Relaxed structures: PdCo7Si2Ge2

One point defect at a time was put into PdCo7Si2Ge2: Co vacancy (site 7 of 7); Si-on-Ge antisite (site 1 of 2); Ge vacancy (site 2 of 2). The perfect cell has 24 atoms. Its lattice was held, and the atoms relaxed.

A neutral Co vacancy (site 7 of 7) in PdCo7Si2Ge2 (Pm), 24-atom cell, spin-polarized, relaxed in r2SCAN:
23
Lattice="5.0632 -3.7889 -0.0357 -5.0632 -3.7889 0.0357 0.0516 -3.7889 -7.1355" pbc="T T T"
Co 3.423 -7.578 -6.768
Co -1.656 -7.578 -6.705
Ge 1.156 -7.578 -6.509
Ge -3.881 -7.578 -6.259
Pd -0.18 -9.442 -5.641
Pd -0.18 -5.713 -5.641
Co 2.381 -5.733 -5.115
Co -2.682 -5.633 -5.079
Ge -1.479 -7.578 -4.202
Ge -1.423 -3.789 -4.177
Co 0.969 -7.578 -3.959
Co 0.987 -3.789 -3.951
Co -0.72 -5.69 -3
Co 4.343 -5.677 -3.035
Si 1.596 -5.673 -2.854
Si -3.467 -5.693 -2.818
Co -2.336 -3.789 -1.975
Co 2.754 -3.789 -1.985
Co 0.196 -7.578 -1.604
Si -1.233 -5.642 -0.842
Si -1.233 -1.935 -0.842
Co 1.545 -5.753 -0.554
Co 1.545 -1.825 -0.554

A neutral Co vacancy (site 7 of 7) in PdCo7Si2Ge2 (Pm), 24-atom cell, spin-polarized, relaxed in PBEsol:
23
Lattice="5.0142 -3.753 -0.0444 -5.0142 -3.753 0.0444 0.0636 -3.753 -7.1209" pbc="T T T"
Co 3.435 -7.506 -6.775
Co -1.548 -7.506 -6.727
Ge 1.154 -7.506 -6.522
Ge -3.806 -7.506 -6.32
Pd -0.161 -9.373 -5.614
Pd -0.161 -5.639 -5.614
Co 2.348 -5.662 -5.078
Co -2.666 -5.597 -5.033
Ge -1.532 -7.506 -4.236
Ge -1.487 -3.753 -4.191
Co 0.92 -7.506 -3.97
Co 0.919 -3.753 -3.97
Co 4.197 -5.595 -3.089
Co -0.817 -5.665 -3.045
Si 1.461 -5.619 -2.776
Si -3.553 -5.64 -2.731
Co -2.324 -3.753 -1.95
Co 2.672 -3.753 -1.997
Co 0.194 -7.506 -1.55
Si -1.062 -5.607 -0.853
Si -1.062 -1.899 -0.853
Co 1.725 -5.663 -0.502
Co 1.725 -1.843 -0.502

A neutral Si-on-Ge antisite (site 1 of 2) in PdCo7Si2Ge2 (Pm), 24-atom cell, spin-polarized, relaxed in r2SCAN:
24
Lattice="5.0632 -3.7889 -0.0357 -5.0632 -3.7889 0.0357 0.0516 -3.7889 -7.1355" pbc="T T T"
Co 3.489 -7.578 -6.795
Co -1.604 -7.578 -6.724
Si -3.828 -7.578 -6.381
Ge 1.211 -7.578 -6.425
Pd -0.148 -9.509 -5.658
Pd -0.148 -5.647 -5.658
Co -2.695 -5.709 -5.054
Co 2.368 -5.657 -5.09
Ge -1.482 -7.578 -4.232
Ge -1.51 -3.789 -4.233
Co 0.947 -7.578 -3.965
Co 0.939 -3.789 -3.982
Co -0.833 -5.682 -3.066
Co 4.23 -5.685 -3.101
Si 1.441 -5.683 -2.762
Si -3.622 -5.684 -2.727
Co -2.359 -3.789 -1.964
Co 2.701 -3.789 -2.01
Co 0.183 -3.789 -1.572
Co 0.191 -7.578 -1.539
Si -1.13 -5.678 -0.864
Si -1.13 -1.9 -0.864
Co 1.704 -5.712 -0.48
Co 1.704 -1.866 -0.48

A neutral Si-on-Ge antisite (site 1 of 2) in PdCo7Si2Ge2 (Pm), 24-atom cell, spin-polarized, relaxed in PBEsol:
24
Lattice="5.0142 -3.753 -0.0444 -5.0142 -3.753 0.0444 0.0636 -3.753 -7.1209" pbc="T T T"
Co 3.471 -7.506 -6.77
Co -1.591 -7.506 -6.699
Si -3.799 -7.506 -6.364
Ge 1.212 -7.506 -6.417
Pd -0.14 -9.408 -5.615
Pd -0.14 -5.604 -5.615
Co 2.354 -5.61 -5.094
Co -2.66 -5.649 -5.049
Ge -1.497 -7.506 -4.23
Ge -1.516 -3.753 -4.234
Co 0.918 -7.506 -3.975
Co 0.915 -3.753 -3.994
Co 4.184 -5.632 -3.081
Co -0.83 -5.628 -3.036
Si 1.457 -5.626 -2.789
Si -3.557 -5.633 -2.745
Co -2.334 -3.753 -1.97
Co 2.681 -3.753 -2.017
Co 0.198 -7.506 -1.526
Co 0.192 -3.753 -1.545
Si -1.074 -5.625 -0.831
Si -1.074 -1.881 -0.831
Co 1.697 -5.658 -0.511
Co 1.697 -1.848 -0.511

A neutral Ge vacancy (site 2 of 2) in PdCo7Si2Ge2 (Pm), 24-atom cell, spin-polarized, relaxed in r2SCAN:
23
Lattice="5.0632 -3.7889 -0.0357 -5.0632 -3.7889 0.0357 0.0516 -3.7889 -7.1355" pbc="T T T"
Co -1.453 -7.578 -6.736
Co 3.424 -7.578 -6.742
Ge -3.733 -7.578 -6.36
Ge 1.131 -7.578 -6.443
Pd -0.138 -9.523 -5.636
Pd -0.138 -5.632 -5.636
Co -2.633 -5.774 -4.995
Co 2.43 -5.593 -5.031
Ge -1.471 -3.789 -4.21
Co 0.874 -7.578 -3.969
Co 0.893 -3.789 -3.908
Co -0.927 -5.982 -3.196
Co 4.136 -5.384 -3.231
Si -3.656 -5.679 -2.683
Si 1.407 -5.688 -2.719
Co -2.358 -3.789 -1.988
Co 2.709 -3.789 -2.005
Co 0.143 -3.789 -1.62
Co 0.202 -7.578 -1.52
Si -1.089 -5.716 -0.886
Si -1.089 -1.861 -0.886
Co 1.744 -5.676 -0.492
Co 1.744 -1.902 -0.492

A neutral Ge vacancy (site 2 of 2) in PdCo7Si2Ge2 (Pm), 24-atom cell, spin-polarized, relaxed in PBEsol:
23
Lattice="5.0142 -3.753 -0.0444 -5.0142 -3.753 0.0444 0.0636 -3.753 -7.1209" pbc="T T T"
Co -1.512 -7.506 -6.759
Co 3.459 -7.506 -6.758
Ge 1.191 -7.506 -6.382
Ge -3.755 -7.506 -6.306
Pd -0.175 -9.356 -5.57
Pd -0.175 -5.656 -5.57
Co -2.638 -5.679 -5.001
Co 2.377 -5.58 -5.045
Ge -1.482 -3.753 -4.202
Co 0.909 -3.753 -3.976
Co 0.882 -7.506 -3.929
Co 4.107 -5.449 -3.15
Co -0.907 -5.81 -3.106
Si -3.542 -5.655 -2.764
Si 1.472 -5.604 -2.808
Co -2.348 -3.753 -1.985
Co 2.694 -3.753 -2.008
Co 0.175 -3.753 -1.614
Co 0.198 -7.506 -1.538
Si -1.042 -5.633 -0.85
Si -1.042 -1.873 -0.85
Co 1.713 -5.628 -0.526
Co 1.713 -1.878 -0.526
